Relaxed structures: In3GaN4

In In3GaN4, one N atom in 16 (site 2 of 4) was replaced by C, O or Si. All runs used one cell of 32 atoms, in which the atoms and the lattice relaxed.

C substituting for N (site 2 of 4) in In3GaN4 (P3m1), 1 in 16, relaxed in r2SCAN (VASP):
{"group": "P3m1", "cell": {"a": 6.912, "c": 11.33}, "sites": [["C", "1a", 0, 0, 0.5609], ["Ga", "1a", 0, 0, 0.2461], ["Ga", "3d", 0.5002, 0.0005, 0.2456], ["In", "1a", 0, 0, 0.7511], ["In", "1c", "2/3", "1/3", 0.0071], ["In", "1c", "2/3", "1/3", 0.4902], ["In", "3d", 0.0016, 0.5008, 0.7495], ["In", "3d", 0.1663, 0.3325, 0.4872], ["In", "3d", 0.167, 0.3339, 0.0101], ["N", "1a", 0, 0, 0.0756], ["N", "1c", "2/3", "1/3", 0.2971], ["N", "1c", "2/3", "1/3", 0.8157], ["N", "3d", 0.0013, 0.5006, 0.5578], ["N", "3d", 0.1675, 0.335, 0.8199], ["N", "3d", 0.1677, 0.3354, 0.2944], ["N", "3d", 0.5008, 0.0016, 0.0753]]}

C substituting for N (site 2 of 4) in In3GaN4 (P3m1), 1 in 16, relaxed in PBEsol (VASP):
{"group": "P3m1", "cell": {"a": 6.887, "c": 11.308}, "sites": [["C", "1a", 0, 0, 0.5609], ["Ga", "1a", 0, 0, 0.2465], ["Ga", "3d", 0.5003, 0.0006, 0.2459], ["In", "1a", 0, 0, 0.7505], ["In", "1c", "2/3", "1/3", 0.0067], ["In", "1c", "2/3", "1/3", 0.4902], ["In", "3d", 0.0016, 0.5008, 0.7492], ["In", "3d", 0.1661, 0.3322, 0.4871], ["In", "3d", 0.167, 0.3339, 0.0098], ["N", "1a", 0, 0, 0.0759], ["N", "1c", "2/3", "1/3", 0.2972], ["N", "1c", "2/3", "1/3", 0.8157], ["N", "3d", 0.0014, 0.5007, 0.5579], ["N", "3d", 0.1674, 0.3348, 0.8199], ["N", "3d", 0.1677, 0.3354, 0.2945], ["N", "3d", 0.5008, 0.0017, 0.0755]]}

O substituting for N (site 2 of 4) in In3GaN4 (P3m1), 1 in 16, relaxed in r2SCAN (VASP):
{"group": "P3m1", "cell": {"a": 6.929, "c": 11.307}, "sites": [["Ga", "1a", 0, 0, 0.2457], ["Ga", "3d", 0.5007, 0.0014, 0.2457], ["In", "1a", 0, 0, 0.7569], ["In", "1c", "2/3", "1/3", 0.0088], ["In", "1c", "2/3", "1/3", 0.4881], ["In", "3d", 0.167, 0.334, 0.0094], ["In", "3d", 0.1699, 0.3398, 0.4879], ["In", "3d", 0.5005, 0.001, 0.7499], ["N", "1a", 0, 0, 0.0748], ["N", "1c", "2/3", "1/3", 0.2952], ["N", "1c", "2/3", "1/3", 0.8175], ["N", "3d", 0.1662, 0.3324, 0.296], ["N", "3d", 0.1673, 0.3347, 0.817], ["N", "3d", 0.5001, 0.0002, 0.0751], ["N", "3d", 0.5005, 0.0011, 0.558], ["O", "1a", 0, 0, 0.5594]]}

O substituting for N (site 2 of 4) in In3GaN4 (P3m1), 1 in 16, relaxed in PBEsol (VASP):
{"group": "P3m1", "cell": {"a": 6.906, "c": 11.284}, "sites": [["Ga", "1a", 0, 0, 0.246], ["Ga", "3d", 0.5008, 0.0016, 0.2459], ["In", "1a", 0, 0, 0.7569], ["In", "1c", "2/3", "1/3", 0.0084], ["In", "1c", "2/3", "1/3", 0.488], ["In", "3d", 0.167, 0.3341, 0.0091], ["In", "3d", 0.1699, 0.3398, 0.4877], ["In", "3d", 0.5005, 0.0009, 0.7497], ["N", "1a", 0, 0, 0.0749], ["N", "1c", "2/3", "1/3", 0.2953], ["N", "1c", "2/3", "1/3", 0.8174], ["N", "3d", 0.1662, 0.3324, 0.2959], ["N", "3d", 0.1675, 0.3349, 0.8171], ["N", "3d", 0.5001, 0.0003, 0.0753], ["N", "3d", 0.5006, 0.0011, 0.5581], ["O", "1a", 0, 0, 0.5597]]}

Si substituting for N (site 2 of 4) in In3GaN4 (P3m1), 1 in 16, relaxed in r2SCAN (VASP):
{"group": "P3m1", "cell": {"a": 6.965, "c": 11.536}, "sites": [["Ga", "1a", 0, 0, 0.2426], ["Ga", "3d", 0.503, 0.006, 0.2417], ["In", "1a", 0, 0, 0.7876], ["In", "1c", "2/3", "1/3", 0.0004], ["In", "1c", "2/3", "1/3", 0.4914], ["In", "3d", 0.0045, 0.5022, 0.7484], ["In", "3d", 0.1698, 0.3395, 0.0148], ["In", "3d", 0.1769, 0.3538, 0.4753], ["N", "1a", 0, 0, 0.0738], ["N", "1c", "2/3", "1/3", 0.2984], ["N", "1c", "2/3", "1/3", 0.811], ["N", "3d", 0.0023, 0.5011, 0.5566], ["N", "3d", 0.1692, 0.3384, 0.2872], ["N", "3d", 0.1732, 0.3464, 0.8281], ["N", "3d", 0.5039, 0.0078, 0.0751], ["Si", "1a", 0, 0, 0.5767]]}

Si substituting for N (site 2 of 4) in In3GaN4 (P3m1), 1 in 16, relaxed in PBEsol (VASP):
{"group": "P3m1", "cell": {"a": 6.937, "c": 11.518}, "sites": [["Ga", "1a", 0, 0, 0.2429], ["Ga", "3d", 0.5031, 0.0062, 0.2418], ["In", "1a", 0, 0, 0.789], ["In", "1c", "2/3", "1/3", 0.4911], ["In", "1c", "2/3", "1/3", 0.9997], ["In", "3d", 0.0043, 0.5022, 0.7478], ["In", "3d", 0.1699, 0.3399, 0.0145], ["In", "3d", 0.1768, 0.3536, 0.4749], ["N", "1a", 0, 0, 0.0739], ["N", "1c", "2/3", "1/3", 0.2985], ["N", "1c", "2/3", "1/3", 0.8109], ["N", "3d", 0.0021, 0.5011, 0.5567], ["N", "3d", 0.1692, 0.3384, 0.2871], ["N", "3d", 0.1735, 0.3471, 0.8281], ["N", "3d", 0.5041, 0.0081, 0.0753], ["Si", "1a", 0, 0, 0.5782]]}
